Relaxed structures: TaN

A uniaxial stress strained TaN along [0001]. Positive strain is tensile. The atoms and the rest of the lattice relaxed, so that the only stress is the imposed one.

TaN (P-6m2), +1.2% uniaxial strain along [0001], relaxed in PBE (our DFT code):
{"group": "P-6m2", "cell": {"a": 2.944, "c": 2.933}, "sites": [["N", "1e", "2/3", "1/3", 0], ["Ta", "1b", 0, 0, 0.5]]}

TaN (P-6m2), +1.2% uniaxial strain along [0001], relaxed in r2SCAN (our DFT code):
{"group": "P-6m2", "cell": {"a": 2.93, "c": 2.919}, "sites": [["N", "1e", "2/3", "1/3", 0], ["Ta", "1b", 0, 0, 0.5]]}

TaN (P-6m2), +1.2% uniaxial strain along [0001], relaxed in PBEsol (CP2K):
{"group": "P-6m2", "cell": {"a": 2.915, "c": 2.901}, "sites": [["N", "1e", "2/3", "1/3", 0], ["Ta", "1b", 0, 0, 0.5]]}

TaN (P-6m2), +2.4% uniaxial strain along [0001], relaxed in PBE (our DFT code):
{"group": "P-6m2", "cell": {"a": 2.939, "c": 2.967}, "sites": [["N", "1e", "2/3", "1/3", 0], ["Ta", "1b", 0, 0, 0.5]]}

TaN (P-6m2), +2.4% uniaxial strain along [0001], relaxed in r2SCAN (our DFT code):
{"group": "P-6m2", "cell": {"a": 2.925, "c": 2.954}, "sites": [["N", "1e", "2/3", "1/3", 0], ["Ta", "1b", 0, 0, 0.5]]}

TaN (P-6m2), +2.4% uniaxial strain along [0001], relaxed in PBEsol (CP2K):
{"group": "P-6m2", "cell": {"a": 2.91, "c": 2.936}, "sites": [["N", "1e", "2/3", "1/3", 0], ["Ta", "1b", 0, 0, 0.5]]}

TaN (P-6m2), +3.6% uniaxial strain along [0001], relaxed in PBE (our DFT code):
{"group": "P-6m2", "cell": {"a": 2.934, "c": 3.002}, "sites": [["N", "1e", "2/3", "1/3", 0], ["Ta", "1b", 0, 0, 0.5]]}

TaN (P-6m2), +3.6% uniaxial strain along [0001], relaxed in PBEsol (VASP):
{"group": "P-6m2", "cell": {"a": 2.908, "c": 2.977}, "sites": [["N", "1e", "2/3", "1/3", 0], ["Ta", "1b", 0, 0, 0.5]]}

TaN (P-6m2), +3.6% uniaxial strain along [0001], relaxed in r2SCAN (our DFT code):
{"group": "P-6m2", "cell": {"a": 2.92, "c": 2.988}, "sites": [["N", "1e", "2/3", "1/3", 0], ["Ta", "1b", 0, 0, 0.5]]}

TaN (P-6m2), +3.6% uniaxial strain along [0001], other dimensions held, relaxed in PBE (our DFT code):
{"group": "P-6m2", "cell": {"a": 2.95, "c": 3.002}, "sites": [["N", "1e", "2/3", "1/3", 0], ["Ta", "1b", 0, 0, 0.5]]}

TaN (P-6m2), +3.6% uniaxial strain along [0001], other dimensions held, relaxed in r2SCAN (our DFT code):
{"group": "P-6m2", "cell": {"a": 2.936, "c": 2.988}, "sites": [["N", "1e", "2/3", "1/3", 0], ["Ta", "1b", 0, 0, 0.5]]}

TaN (P-6m2), +3.6% uniaxial strain along [0001], other dimensions held, relaxed in PBEsol (CP2K):
{"group": "P-6m2", "cell": {"a": 2.921, "c": 2.97}, "sites": [["N", "1e", "2/3", "1/3", 0], ["Ta", "1b", 0, 0, 0.5]]}
